Relaxed structures: InAl2Sb3

One point defect at a time was put into InAl2Sb3: In vacancy; Al-on-In antisite. The perfect cell has 30 atoms. Its lattice was held, and the atoms relaxed.

InAl2Sb3 (Cm), relaxed in r2SCAN (VASP):
{"group": "Cm", "cell": {"a": 7.719, "b": 13.36, "c": 4.457, "beta": 125.26}, "sites": [["Al", "4b", 0.0003, 0.3316, 0.0001], ["In", "2a", 0.4991, 0.5, 0.9993], ["Sb", "2a", 0.2715, 0, 0.7717], ["Sb", "4b", 0.2394, 0.3266, 0.7394]]}

InAl2Sb3 (Cm), relaxed in PBEsol (VASP):
{"group": "Cm", "cell": {"a": 7.691, "b": 13.313, "c": 4.445, "beta": 125.31}, "sites": [["Al", "4b", 0.0004, 0.3317, 0.0003], ["In", "2a", 0.4991, 0.5, 0.9993], ["Sb", "2a", 0.2704, 0, 0.7706], ["Sb", "4b", 0.2398, 0.3269, 0.7397]]}

A neutral In vacancy in InAl2Sb3 (Cm), 30-atom cell, relaxed in r2SCAN (VASP):
29
Lattice="6.6852 6.6801 -3.1515 6.6852 -6.6801 -3.1515 -8.9136 0 -6.3029" pbc="T T T"
Sb 2.685 0 -10.986
Sb 6.239 0 -11.008
Al 2.292 -2.226 -9.476
Al 2.292 2.226 -9.476
Sb -4.482 -2.324 -7.974
Sb 0.02 -2.31 -7.965
Sb -4.482 2.324 -7.974
Sb 0.02 2.31 -7.965
Sb 4.49 -2.353 -7.916
Sb 4.49 2.353 -7.916
Al -0.016 -4.489 -6.339
In -4.695 0 -6.324
In -0.062 0 -6.296
In 4.517 0 -6.309
In 9.149 0 -6.271
Al -0.016 4.489 -6.339
Al 4.498 -4.457 -6.239
Al 4.498 4.457 -6.239
Sb 2.22 -4.394 -4.793
Sb 2.22 4.394 -4.793
Sb 6.666 -4.58 -4.659
Sb 6.666 4.58 -4.659
Sb -2.371 0 -4.604
Sb 2.229 0 -4.6
Sb 6.805 0 -4.604
Al 6.696 -2.316 -3.193
Al 6.696 2.316 -3.193
Al 2.137 -2.254 -3.122
Al 2.137 2.254 -3.122

A neutral In vacancy in InAl2Sb3 (Cm), 30-atom cell, relaxed in PBEsol (VASP):
29
Lattice="6.6676 6.6567 -3.1382 6.6676 -6.6567 -3.1382 -8.8901 0 -6.2763" pbc="T T T"
Sb 6.179 0 -11.059
Sb 2.723 0 -11.031
Al 2.285 -2.185 -9.457
Al 2.285 2.185 -9.457
Sb -4.474 -2.313 -7.934
Sb 0.022 -2.294 -7.933
Sb 4.487 -2.343 -7.896
Sb -4.474 2.313 -7.934
Sb 0.022 2.294 -7.933
Sb 4.487 2.343 -7.896
Al -0.005 -4.505 -6.349
In -4.665 0 -6.277
In -0.067 0 -6.254
In 4.506 0 -6.294
Al -0.005 4.505 -6.349
Al 4.504 -4.434 -6.185
In 9.121 0 -6.23
Al 4.504 4.434 -6.185
Sb 2.202 -4.38 -4.765
Sb 2.202 4.38 -4.765
Sb 6.645 -4.661 -4.56
Sb -2.365 0 -4.563
Sb 2.225 0 -4.582
Sb 6.777 0 -4.591
Sb 6.645 4.661 -4.56
Al 6.676 -2.32 -3.182
Al 6.676 2.32 -3.182
Al 2.113 -2.24 -3.088
Al 2.113 2.24 -3.088

A neutral Al-on-In antisite in InAl2Sb3 (Cm), 30-atom cell, relaxed in r2SCAN (VASP):
30
Lattice="6.6852 6.6801 -3.1515 6.6852 -6.6801 -3.1515 -8.9136 0 -6.3029" pbc="T T T"
Al 4.458 0 -12.602
Sb 2.334 0 -10.959
Sb 6.585 0 -10.965
Al 2.254 -2.239 -9.468
Al 2.254 2.239 -9.468
Sb -4.46 -2.318 -7.952
Sb 0.014 -2.302 -7.959
Sb -4.46 2.318 -7.952
Sb 0.014 2.302 -7.959
Sb 4.472 -2.335 -7.935
Sb 4.472 2.335 -7.935
Al -0.009 -4.436 -6.332
Al 4.46 -4.443 -6.268
In -4.494 0 -6.313
In -0.016 0 -6.296
In 4.475 0 -6.319
In 8.946 0 -6.3
Al -0.009 4.436 -6.332
Al 4.46 4.443 -6.268
Sb 2.205 -4.362 -4.79
Sb 2.205 4.362 -4.79
Sb 6.682 -4.462 -4.72
Sb 6.682 4.462 -4.72
Sb -2.263 0 -4.586
Sb 2.235 0 -4.601
Sb 6.704 0 -4.593
Al 6.689 -2.267 -3.153
Al 6.689 2.267 -3.153
Al 2.206 -2.238 -3.138
Al 2.206 2.238 -3.138

A neutral Al-on-In antisite in InAl2Sb3 (Cm), 30-atom cell, relaxed in PBEsol (VASP):
30
Lattice="6.6676 6.6567 -3.1382 6.6676 -6.6567 -3.1382 -8.8901 0 -6.2763" pbc="T T T"
Sb 2.325 0 -10.916
Sb 6.57 0 -10.922
Al 2.248 -2.23 -9.426
Al 2.248 2.23 -9.426
Sb -4.449 -2.306 -7.916
Sb 0.014 -2.29 -7.923
Sb 4.461 -2.323 -7.899
Sb -4.449 2.306 -7.916
Sb 0.014 2.29 -7.923
Sb 4.461 2.323 -7.899
Al -0.008 -4.422 -6.304
Al -8.889 0 -6.274
In -4.482 0 -6.286
In -0.016 0 -6.27
In 4.463 0 -6.292
In 8.923 0 -6.274
Al -0.008 4.422 -6.304
Al 4.449 -4.428 -6.241
Al 4.449 4.428 -6.241
Sb 2.2 -4.351 -4.768
Sb 2.2 4.351 -4.768
Sb 6.665 -4.447 -4.7
Sb 6.665 4.447 -4.7
Sb -2.257 0 -4.574
Sb 2.229 0 -4.589
Sb 6.686 0 -4.58
Al 6.671 -2.258 -3.139
Al 2.2 -2.231 -3.124
Al 2.2 2.231 -3.124
Al 6.671 2.258 -3.139
